Relaxed structures: Cu2ZnTiS4

In Cu2ZnTiS4, a fraction x of the Ti atoms was replaced by Ge. Every composition used one cell of 16 atoms with 2 of these sites, and the atoms and the lattice relaxed.

Cu2ZnTiS4 (Pmn21), relaxed in PBEsol (GPAW):
{"group": "Pmn2_1", "cell": {"a": 7.471, "b": 6.414, "c": 6.179}, "sites": [["Cu", "4b", 0.2494, 0.8264, 0.9959], ["S", "2a", 0, 0.3269, 0.6362], ["S", "2a", 0, 0.6656, 0.127], ["S", "4b", 0.2487, 0.1586, 0.1296], ["Ti", "2a", 0, 0.3304, 0.0055], ["Zn", "2a", 0, 0.666, 0.5036]]}

Cu4Zn2TiGeS8 (Pm), relaxed in PBEsol (GPAW):
{"group": "Pm", "cell": {"a": 6.161, "b": 7.435, "c": 6.43, "beta": 90.22}, "sites": [["Cu", "2c", 0.4984, 0.2492, 0.8277], ["Cu", "2c", 0.9959, 0.2472, 0.1716], ["Ge", "1a", 0.0059, 0, 0.6683], ["S", "1a", 0.1266, 0, 0.3377], ["S", "1a", 0.6383, 0, 0.6758], ["S", "1b", 0.1329, 0.5, 0.3244], ["S", "1b", 0.6242, 0.5, 0.665], ["S", "2c", 0.1309, 0.2457, 0.8408], ["S", "2c", 0.6293, 0.2506, 0.1597], ["Ti", "1b", 0.5031, 0.5, 0.3292], ["Zn", "1a", 0.5067, 0, 0.3386], ["Zn", "1b", 0.0003, 0.5, 0.6615]]}

Cu4Zn2TiGeS8 (Pm), relaxed in r2SCAN (VASP):
{"group": "Pm", "cell": {"a": 6.191, "b": 7.471, "c": 6.473, "beta": 90.18}, "sites": [["Cu", "2c", 0.499, 0.2493, 0.8278], ["Cu", "2c", 0.9952, 0.2472, 0.1715], ["Ge", "1a", 0.0059, 0, 0.6685], ["S", "1a", 0.1258, 0, 0.3418], ["S", "1a", 0.6421, 0, 0.6751], ["S", "1b", 0.1334, 0.5, 0.3246], ["S", "1b", 0.6244, 0.5, 0.6635], ["S", "2c", 0.1298, 0.2433, 0.8386], ["S", "2c", 0.6283, 0.2508, 0.1603], ["Ti", "1b", 0.5031, 0.5, 0.3291], ["Zn", "1a", 0.5065, 0, 0.3395], ["Zn", "1b", 0.001, 0.5, 0.6613]]}

Cu2ZnGeS4 (Pmn21), relaxed in HSE06 (VASP):
{"group": "Pmn2_1", "cell": {"a": 7.454, "b": 6.544, "c": 6.205}, "sites": [["Cu", "4b", 0.2488, 0.8287, 0.997], ["Ge", "2a", 0, 0.3322, 0.0047], ["S", "2a", 0, 0.3231, 0.6445], ["S", "2a", 0, 0.6524, 0.1249], ["S", "4b", 0.2417, 0.1646, 0.125], ["Zn", "2a", 0, 0.6544, 0.5054]]}

Cu2ZnGeS4 (Pmn21), relaxed in PBEsol (GPAW):
{"group": "Pmn2_1", "cell": {"a": 7.393, "b": 6.446, "c": 6.143}, "sites": [["Cu", "4b", 0.249, 0.8295, 0.997], ["Ge", "2a", 0, 0.3333, 0.0046], ["S", "2a", 0, 0.3214, 0.6363], ["S", "2a", 0, 0.663, 0.1254], ["S", "4b", 0.2459, 0.1603, 0.1293], ["Zn", "2a", 0, 0.6568, 0.5046]]}
